Relaxed structures: Ag2SnBiTe4

In Ag2SnBiTe4, one Bi atom in 4 was replaced by Si, Sb or W. All runs used one cell of 32 atoms, in which the atoms and the lattice relaxed.

Ag2SnBiTe4 (P2/m), relaxed in HSE06:
{"group": "P2/m", "cell": {"a": 7.445, "b": 4.322, "c": 7.537, "beta": 109.73}, "sites": [["Ag", "1a", 0, 0, 0], ["Ag", "1f", 0, 0.5, 0.5], ["Bi", "1e", 0.5, 0.5, 0], ["Sn", "1g", 0.5, 0, 0.5], ["Te", "2m", 0.2372, 0, 0.742], ["Te", "2n", 0.2393, 0.5, 0.2494]]}

Si substituting for Bi in Ag2SnBiTe4 (P2/m), 1 in 4, relaxed in r2SCAN:
{"group": "C2/m", "cell": {"a": 17.151, "b": 8.612, "c": 12.146, "beta": 90.36}, "sites": [["Ag", "2c", 0, 0, 0.5], ["Ag", "2d", 0, 0.5, 0.5], ["Ag", "4i", 0.2428, 0.5, 0.0006], ["Ag", "8j", 0.1252, 0.247, 0.2493], ["Bi", "2b", 0, 0.5, 0], ["Bi", "4i", 0.2486, 0.5, 0.5003], ["Si", "2a", 0, 0, 0], ["Sn", "8j", 0.1231, 0.2468, 0.7534], ["Te", "4i", 0.0037, 0.5, 0.2571], ["Te", "4i", 0.005, 0, 0.2382], ["Te", "4i", 0.2449, 0.5, 0.2425], ["Te", "4i", 0.2492, 0, 0.2404], ["Te", "8j", 0.118, 0.2451, 0.4968], ["Te", "8j", 0.1234, 0.2327, 0.0044]]}

Si substituting for Bi in Ag2SnBiTe4 (P2/m), 1 in 4, relaxed in PBEsol:
{"group": "C2/m", "cell": {"a": 16.814, "b": 8.514, "c": 11.971, "beta": 90.97}, "sites": [["Ag", "2c", 0, 0, 0.5], ["Ag", "2d", 0, 0.5, 0.5], ["Ag", "4i", 0.2425, 0.5, 0.0004], ["Ag", "8j", 0.1249, 0.2474, 0.2494], ["Bi", "2b", 0, 0.5, 0], ["Bi", "4i", 0.2485, 0.5, 0.5005], ["Si", "2a", 0, 0, 0], ["Sn", "8j", 0.1237, 0.247, 0.7527], ["Te", "4i", 0.0058, 0.5, 0.2592], ["Te", "4i", 0.0064, 0, 0.2398], ["Te", "4i", 0.2425, 0.5, 0.2404], ["Te", "4i", 0.2463, 0, 0.2385], ["Te", "8j", 0.1157, 0.2454, 0.4941], ["Te", "8j", 0.1257, 0.2322, 0.0061]]}

Si substituting for Bi in Ag2SnBiTe4 (P2/m), 1 in 4, relaxed in HSE06:
{"group": "C2/m", "cell": {"a": 17.141, "b": 8.579, "c": 12.13, "beta": 90.07}, "sites": [["Ag", "2c", 0, 0, 0.5], ["Ag", "2d", 0, 0.5, 0.5], ["Ag", "4i", 0.242, 0.5, 0.0013], ["Ag", "8j", 0.1256, 0.2467, 0.2499], ["Bi", "2b", 0, 0.5, 0], ["Bi", "4i", 0.2486, 0.5, 0.5006], ["Si", "2a", 0, 0, 0], ["Sn", "8j", 0.1227, 0.2465, 0.7538], ["Te", "4i", 0.003, 0.5, 0.2561], ["Te", "4i", 0.0053, 0, 0.2341], ["Te", "4i", 0.2453, 0.5, 0.2441], ["Te", "4i", 0.249, 0.5, 0.7598], ["Te", "8j", 0.1188, 0.2447, 0.4983], ["Te", "8j", 0.1212, 0.2296, 0.0042]]}

Sb substituting for Bi in Ag2SnBiTe4 (P2/m), 1 in 4, relaxed in r2SCAN:
{"group": "C2/m", "cell": {"a": 17.222, "b": 8.663, "c": 12.245, "beta": 90.72}, "sites": [["Ag", "2c", 0, 0, 0.5], ["Ag", "2d", 0, 0.5, 0.5], ["Ag", "4i", 0.2482, 0.5, 0.0001], ["Ag", "8j", 0.1251, 0.2493, 0.2497], ["Bi", "2b", 0, 0.5, 0], ["Bi", "4i", 0.2497, 0.5, 0.4999], ["Sb", "2a", 0, 0, 0], ["Sn", "8j", 0.1245, 0.2494, 0.7504], ["Te", "4i", 0.004, 0.5, 0.2564], ["Te", "4i", 0.0044, 0, 0.2519], ["Te", "4i", 0.2457, 0.5, 0.2434], ["Te", "4i", 0.2469, 0, 0.2431], ["Te", "8j", 0.1185, 0.2484, 0.4965], ["Te", "8j", 0.1294, 0.2458, 0.0036]]}

Sb substituting for Bi in Ag2SnBiTe4 (P2/m), 1 in 4, relaxed in PBEsol:
{"group": "C2/m", "cell": {"a": 16.864, "b": 8.578, "c": 12.055, "beta": 91.29}, "sites": [["Ag", "2c", 0, 0, 0.5], ["Ag", "2d", 0, 0.5, 0.5], ["Ag", "4i", 0.2481, 0.5, 0.9999], ["Ag", "8j", 0.125, 0.2494, 0.2498], ["Bi", "2b", 0, 0.5, 0], ["Bi", "4i", 0.2496, 0.5, 0.4998], ["Sb", "2a", 0, 0, 0], ["Sn", "8j", 0.1247, 0.2494, 0.7503], ["Te", "4i", 0.0064, 0.5, 0.2588], ["Te", "4i", 0.0064, 0, 0.2543], ["Te", "4i", 0.2433, 0.5, 0.2409], ["Te", "4i", 0.2442, 0, 0.2408], ["Te", "8j", 0.1163, 0.2485, 0.494], ["Te", "8j", 0.1317, 0.2457, 0.0059]]}

Sb substituting for Bi in Ag2SnBiTe4 (P2/m), 1 in 4, relaxed in HSE06:
{"group": "C2/m", "cell": {"a": 17.222, "b": 8.626, "c": 12.225, "beta": 90.62}, "sites": [["Ag", "2c", 0, 0, 0.5], ["Ag", "2d", 0, 0.5, 0.5], ["Ag", "4i", 0.248, 0.5, 0.0002], ["Ag", "8j", 0.1252, 0.2493, 0.2499], ["Bi", "2b", 0, 0.5, 0], ["Bi", "4i", 0.2497, 0.5, 0.4999], ["Sb", "2a", 0, 0, 0], ["Sn", "8j", 0.1244, 0.2492, 0.7505], ["Te", "4i", 0.0031, 0.5, 0.2553], ["Te", "4i", 0.0037, 0, 0.2505], ["Te", "4i", 0.2467, 0.5, 0.2444], ["Te", "4i", 0.2481, 0, 0.244], ["Te", "8j", 0.1195, 0.2484, 0.4976], ["Te", "8j", 0.1283, 0.2453, 0.0029]]}

W substituting for Bi in Ag2SnBiTe4 (P2/m), 1 in 4, relaxed in r2SCAN (doubtful: a missing or small moment may come from starting with too little spin, or none):
{"group": "C2/m", "cell": {"a": 17.117, "b": 8.681, "c": 12.18, "beta": 90.79}, "sites": [["Ag", "2c", 0, 0, 0.5], ["Ag", "2d", 0, 0.5, 0.5], ["Ag", "4i", 0.2445, 0.5, 0.9988], ["Ag", "8j", 0.1269, 0.2511, 0.2542], ["Bi", "2b", 0, 0.5, 0], ["Bi", "4i", 0.2492, 0.5, 0.4973], ["Sn", "8j", 0.1232, 0.2482, 0.7526], ["Te", "4i", 0.0033, 0, 0.2262], ["Te", "4i", 0.007, 0.5, 0.2588], ["Te", "4i", 0.2452, 0.5, 0.2375], ["Te", "4i", 0.2466, 0, 0.2388], ["Te", "8j", 0.1155, 0.2232, 0.0019], ["Te", "8j", 0.1181, 0.2424, 0.4993], ["W", "2a", 0, 0, 0]]}

W substituting for Bi in Ag2SnBiTe4 (P2/m), 1 in 4, relaxed in PBEsol (doubtful: a missing or small moment may come from starting with too little spin, or none):
{"group": "C2/m", "cell": {"a": 16.749, "b": 8.556, "c": 12.023, "beta": 91.37}, "sites": [["Ag", "2c", 0, 0, 0.5], ["Ag", "2d", 0, 0.5, 0.5], ["Ag", "4i", 0.2409, 0.5, 0.9973], ["Ag", "8j", 0.1269, 0.251, 0.2535], ["Bi", "2b", 0, 0.5, 0], ["Bi", "4i", 0.2487, 0.5, 0.4972], ["Sn", "8j", 0.1236, 0.2479, 0.7518], ["Te", "4i", 0.006, 0, 0.228], ["Te", "4i", 0.0094, 0.5, 0.2601], ["Te", "4i", 0.2434, 0.5, 0.2347], ["Te", "4i", 0.2438, 0, 0.2383], ["Te", "8j", 0.1156, 0.2435, 0.497], ["Te", "8j", 0.1187, 0.2221, 0.0036], ["W", "2a", 0, 0, 0]]}

W substituting for Bi in Ag2SnBiTe4 (P2/m), 1 in 4, relaxed in HSE06 (doubtful: a missing or small moment may come from starting with too little spin, or none):
{"group": "C2/m", "cell": {"a": 17.119, "b": 8.671, "c": 12.153, "beta": 90.57}, "sites": [["Ag", "2c", 0, 0, 0.5], ["Ag", "2d", 0, 0.5, 0.5], ["Ag", "4i", 0.2445, 0.5, 0.999], ["Ag", "8j", 0.1279, 0.2515, 0.2558], ["Bi", "2b", 0, 0.5, 0], ["Bi", "4i", 0.2497, 0.5, 0.4967], ["Sn", "8j", 0.1225, 0.2488, 0.7533], ["Te", "4i", 0.0025, 0, 0.2248], ["Te", "4i", 0.0072, 0.5, 0.258], ["Te", "4i", 0.247, 0.5, 0.2387], ["Te", "4i", 0.2475, 0, 0.2391], ["Te", "8j", 0.1138, 0.2226, 0.0017], ["Te", "8j", 0.1193, 0.2422, 0.5011], ["W", "2a", 0, 0, 0]]}
